Relaxed structures: CdGa2S4

Hydrostatic pressure was applied to CdGa2S4. The atoms and the lattice relaxed at each pressure.

CdGa2S4 (I-4), at 1.5 GPa, relaxed in PBEsol (VASP):
{"group": "I-4", "cell": {"a": 5.449, "c": 10.09}, "sites": [["Cd", "2a", 0, 0, 0], ["Ga", "2b", 0, 0, 0.5], ["Ga", "2d", 0, 0.5, 0.75], ["S", "8g", 0.2243, 0.7615, 0.3604]]}

CdGa2S4 (I-4), at 1.5 GPa, relaxed in LDA (Quantum ESPRESSO):
{"group": "I-4", "cell": {"a": 5.362, "c": 10.023}, "sites": [["Cd", "2a", 0, 0, 0], ["Ga", "2b", 0, 0, 0.5], ["Ga", "2d", 0, 0.5, 0.75], ["S", "8g", 0.2216, 0.7573, 0.3594]]}

CdGa2S4 (I-4), at 3 GPa, relaxed in PBEsol (VASP):
{"group": "I-4", "cell": {"a": 5.389, "c": 10.016}, "sites": [["Cd", "2a", 0, 0, 0], ["Ga", "2b", 0, 0, 0.5], ["Ga", "2d", 0, 0.5, 0.75], ["S", "8g", 0.2208, 0.7577, 0.3589]]}

CdGa2S4 (I-4), at 3 GPa, relaxed in LDA (Quantum ESPRESSO):
{"group": "I-4", "cell": {"a": 5.307, "c": 9.963}, "sites": [["Cd", "2a", 0, 0, 0], ["Ga", "2b", 0, 0, 0.5], ["Ga", "2d", 0, 0.5, 0.75], ["S", "8g", 0.2184, 0.7538, 0.358]]}

CdGa2S4 (I-4), at 6 GPa, relaxed in PBEsol (VASP):
{"group": "I-4", "cell": {"a": 5.286, "c": 9.91}, "sites": [["Cd", "2a", 0, 0, 0], ["Ga", "2b", 0, 0, 0.5], ["Ga", "2d", 0, 0.5, 0.75], ["S", "8g", 0.215, 0.7514, 0.3565]]}

CdGa2S4 (I-4), at 6 GPa, relaxed in LDA (Quantum ESPRESSO):
{"group": "I-4", "cell": {"a": 5.213, "c": 9.872}, "sites": [["Cd", "2a", 0, 0, 0], ["Ga", "2b", 0, 0, 0.5], ["Ga", "2d", 0, 0.5, 0.75], ["S", "8g", 0.213, 0.7481, 0.356]]}
